Relaxed structures: HfMoN

In HfMoN, one N atom in 8 was replaced by C, O or Se. All runs used one cell of 24 atoms, in which the atoms and the lattice relaxed.

C substituting for N in HfMoN (P4/nmm), 1 in 8, relaxed in r2SCAN:
{"group": "I4mm", "cell": {"a": 6.395, "c": 15.536}, "sites": [["C", "2a", 0, 0, 0.4304], ["Hf", "2a", 0, 0, 0.0789], ["Hf", "2a", 0, 0, 0.5738], ["Hf", "4b", 0, 0.5, 0.079], ["Hf", "8c", 0.2497, 0.2497, 0.9224], ["Mo", "2a", 0, 0, 0.2912], ["Mo", "2a", 0, 0, 0.7924], ["Mo", "4b", 0, 0.5, 0.2921], ["Mo", "8c", 0.2494, 0.2494, 0.7078], ["N", "2a", 0, 0, 0.9352], ["N", "4b", 0, 0.5, 0.4347], ["N", "8c", 0.2492, 0.2492, 0.0663]]}

C substituting for N in HfMoN (P4/nmm), 1 in 8, relaxed in PBEsol:
{"group": "I4mm", "cell": {"a": 6.371, "c": 15.376}, "sites": [["C", "2a", 0, 0, 0.4295], ["Hf", "2a", 0, 0, 0.078], ["Hf", "2a", 0, 0, 0.5736], ["Hf", "4b", 0, 0.5, 0.0779], ["Hf", "8c", 0.2496, 0.2496, 0.9234], ["Mo", "2a", 0, 0, 0.2914], ["Mo", "2a", 0, 0, 0.7924], ["Mo", "4b", 0, 0.5, 0.2923], ["Mo", "8c", 0.2493, 0.2493, 0.7077], ["N", "2a", 0, 0, 0.9338], ["N", "4b", 0, 0.5, 0.4335], ["N", "8c", 0.2493, 0.2493, 0.0674]]}

C substituting for N in HfMoN (P4/nmm), 1 in 8, relaxed in HSE06:
{"group": "I4mm", "cell": {"a": 6.38, "c": 15.493}, "sites": [["C", "2a", 0, 0, 0.4297], ["Hf", "2a", 0, 0, 0.0786], ["Hf", "2a", 0, 0, 0.5737], ["Hf", "4b", 0, 0.5, 0.0791], ["Hf", "8c", 0.2496, 0.2496, 0.9225], ["Mo", "2a", 0, 0, 0.2906], ["Mo", "2a", 0, 0, 0.7922], ["Mo", "4b", 0, 0.5, 0.2918], ["Mo", "8c", 0.2494, 0.2494, 0.7082], ["N", "2a", 0, 0, 0.9348], ["N", "4b", 0, 0.5, 0.4344], ["N", "8c", 0.2492, 0.2492, 0.0667]]}

O substituting for N in HfMoN (P4/nmm), 1 in 8, relaxed in r2SCAN:
{"group": "I4mm", "cell": {"a": 6.343, "c": 15.655}, "sites": [["Hf", "2a", 0, 0, 0.0807], ["Hf", "2a", 0, 0, 0.5855], ["Hf", "4b", 0, 0.5, 0.0787], ["Hf", "8c", 0.2462, 0.2462, 0.9196], ["Mo", "2a", 0, 0, 0.2938], ["Mo", "2a", 0, 0, 0.7923], ["Mo", "4b", 0, 0.5, 0.2933], ["Mo", "8c", 0.2493, 0.2493, 0.2066], ["N", "2a", 0, 0, 0.9348], ["N", "4b", 0, 0.5, 0.4351], ["N", "8c", 0.2489, 0.2489, 0.5639], ["O", "2a", 0, 0, 0.4387]]}

O substituting for N in HfMoN (P4/nmm), 1 in 8, relaxed in PBEsol:
{"group": "I4mm", "cell": {"a": 6.318, "c": 15.502}, "sites": [["Hf", "2a", 0, 0, 0.0795], ["Hf", "2a", 0, 0, 0.5848], ["Hf", "4b", 0, 0.5, 0.0777], ["Hf", "8c", 0.2462, 0.2462, 0.9205], ["Mo", "2a", 0, 0, 0.2938], ["Mo", "2a", 0, 0, 0.7924], ["Mo", "4b", 0, 0.5, 0.2934], ["Mo", "8c", 0.2492, 0.2492, 0.2064], ["N", "2a", 0, 0, 0.9341], ["N", "4b", 0, 0.5, 0.4341], ["N", "8c", 0.2489, 0.2489, 0.5648], ["O", "2a", 0, 0, 0.4379]]}

O substituting for N in HfMoN (P4/nmm), 1 in 8, relaxed in HSE06:
{"group": "I4mm", "cell": {"a": 6.332, "c": 15.597}, "sites": [["Hf", "2a", 0, 0, 0.0806], ["Hf", "2a", 0, 0, 0.5856], ["Hf", "4b", 0, 0.5, 0.0788], ["Hf", "8c", 0.2462, 0.2462, 0.9196], ["Mo", "2a", 0, 0, 0.2933], ["Mo", "2a", 0, 0, 0.7919], ["Mo", "4b", 0, 0.5, 0.2929], ["Mo", "8c", 0.2493, 0.2493, 0.207], ["N", "2a", 0, 0, 0.9343], ["N", "4b", 0, 0.5, 0.4347], ["N", "8c", 0.2489, 0.2489, 0.5643], ["O", "2a", 0, 0, 0.4381]]}

Se substituting for N in HfMoN (P4/nmm), 1 in 8, relaxed in r2SCAN:
{"group": "I4mm", "cell": {"a": 6.475, "c": 15.813}, "sites": [["Hf", "2a", 0, 0, 0.0837], ["Hf", "2a", 0, 0, 0.5963], ["Hf", "4b", 0, 0.5, 0.0764], ["Hf", "8c", 0.2318, 0.2318, 0.9189], ["Mo", "2a", 0, 0, 0.2824], ["Mo", "2a", 0, 0, 0.7939], ["Mo", "4b", 0, 0.5, 0.2916], ["Mo", "8c", 0.2499, 0.2499, 0.2065], ["N", "2a", 0, 0, 0.9388], ["N", "4b", 0, 0.5, 0.4326], ["N", "8c", 0.2481, 0.2481, 0.0663], ["Se", "2a", 0, 0, 0.4364]]}

Se substituting for N in HfMoN (P4/nmm), 1 in 8, relaxed in PBEsol:
{"group": "I4mm", "cell": {"a": 6.455, "c": 15.619}, "sites": [["Hf", "2a", 0, 0, 0.082], ["Hf", "2a", 0, 0, 0.5953], ["Hf", "4b", 0, 0.5, 0.0749], ["Hf", "8c", 0.2311, 0.2311, 0.921], ["Mo", "2a", 0, 0, 0.2813], ["Mo", "2a", 0, 0, 0.7942], ["Mo", "4b", 0, 0.5, 0.2918], ["Mo", "8c", 0.2497, 0.2497, 0.7064], ["N", "2a", 0, 0, 0.9382], ["N", "4b", 0, 0.5, 0.4313], ["N", "8c", 0.2492, 0.2492, 0.0672], ["Se", "2a", 0, 0, 0.4348]]}

Se substituting for N in HfMoN (P4/nmm), 1 in 8, relaxed in HSE06:
{"group": "I4mm", "cell": {"a": 6.457, "c": 15.774}, "sites": [["Hf", "2a", 0, 0, 0.0836], ["Hf", "2a", 0, 0, 0.5963], ["Hf", "4b", 0, 0.5, 0.0766], ["Hf", "8c", 0.2321, 0.2321, 0.9188], ["Mo", "2a", 0, 0, 0.2824], ["Mo", "2a", 0, 0, 0.7936], ["Mo", "4b", 0, 0.5, 0.2913], ["Mo", "8c", 0.2498, 0.2498, 0.2069], ["N", "2a", 0, 0, 0.9382], ["N", "4b", 0, 0.5, 0.4323], ["N", "8c", 0.2483, 0.2483, 0.0666], ["Se", "2a", 0, 0, 0.4363]]}
